Relaxed structures: GaAlO3

In GaAlO3, every Ga atom was replaced by Sc or Y. Each began in the structure of GaAlO3, and the atoms and the lattice relaxed within its symmetry.

ScAlO3 (R32), relaxed in PBEsol (VASP):
{"group": "R32", "cell": {"a": 5.046, "c": 27.401}, "sites": [["Al", "6c", 0, 0, 0.0476], ["Al", "6c", 0, 0, 0.3025], ["O", "9d", 0, 0.3073, 0], ["O", "9e", 0, 0.2953, 0.5], ["O", "18f", 0.019, 0.6398, 0.4112], ["Sc", "6c", 0, 0, 0.1987], ["Sc", "6c", 0, 0, 0.4422]]}

YAlO3 (R32), relaxed in PBEsol (VASP):
{"group": "R32", "cell": {"a": 5.255, "c": 28.379}, "sites": [["Al", "6c", 0, 0, 0.046], ["Al", "6c", 0, 0, 0.3025], ["O", "9d", 0, 0.3121, 0], ["O", "9e", 0, 0.2813, 0.5], ["O", "18f", 0.0134, 0.6128, 0.4083], ["Y", "6c", 0, 0, 0.1977], ["Y", "6c", 0, 0, 0.4358]]}

ScAlO3 (R32), held on the lattice of GaAlO3, relaxed in PBEsol (VASP):
{"group": "R32", "cell": {"a": 4.888, "c": 26.532}, "sites": [["Al", "6c", 0, 0, 0.0474], ["Al", "6c", 0, 0, 0.3024], ["O", "9d", 0, 0.3096, 0], ["O", "9e", 0, 0.2921, 0.5], ["O", "18f", 0.0177, 0.636, 0.4114], ["Sc", "6c", 0, 0, 0.1982], ["Sc", "6c", 0, 0, 0.4413]]}
